Computed properties of Co6Al2C (P4/mmm)

This crystal was built from Fe6Al2C (P4/mmm; itself made from Fe6Ga2C by substitution) by replacing Fe by Co.

We optimised the atoms and lattice with plane-wave PBEsol in VASP, keeping the symmetry. We then ran r2SCAN (our DFT code) on the result. For comparison we relaxed it with the machine-learned potential MACE-MPA-0 and PBE (our DFT code).

Computing times, on virtual CPUs of a shared Intel Xeon (Granite Rapids) server
Method | k-points | One run
PBEsol (VASP) | 9×9×5 | not given
PBE (our DFT code) | 9×9×5 | 3.6 min on 1 CPU
r2SCAN (our DFT code) | 9×9×5 | 3 min on 2 CPUs
MACE-MPA-0 | n/a | under 1 s on 1 CPU
One run is the wall time to compute the 9-atom cell from scratch, at fixed geometry with those k-points, plus any analysis of its bands, orbitals and charges, which differs between methods.

The density of states is a broadened average over interpolated bands, and can be 20% or more from the value at the Fermi level itself. The formation energy's elemental references include diamond-cubic C. Bulk Co6Al2C was computed with parallel spins. At its relaxed geometry under PBEsol, the lower of two antiparallel starts ends within 15 meV per magnetic atom, so the true order is left open.

The crystal is tetragonal (P4/mmm). Its primitive cell in POSCAR format:
Co6Al2C
1.0
3.6706 0 0
0 3.6706 0
0 0 6.9089
C Al Co
1 2 6
Direct
0.5 0.5 0
0 0 0.7411
0 0 0.2589
0.5 0.5 0.7324
0.5 0.5 0.2676
0.5 0 0
0.5 0 0.5
0 0.5 0
0 0.5 0.5

Property | Method and value
Formation energy (eV/atom) | PBEsol gives −0.261, MACE-MPA-0 gives −0.234, PBE gives −0.228
Spin moment per atom (μB) | PBEsol gives 0.44, r2SCAN gives 0.64, PBE gives 0.46
Volume per atom (Å³) | PBEsol gives 10.34, MACE-MPA-0 gives 10.74, PBE gives 10.73
Bulk modulus (GPa) | MACE-MPA-0 gives 201
Density of states at E_F (states/eV per atom) | PBEsol gives 1.00, r2SCAN gives 0.61, PBE gives 0.96

It has no band gap in PBEsol, and the states at the Fermi level are mainly Co d.

At 0 K, MACE-MPA-0 finds no imaginary vibration in a supercell of 72 atoms.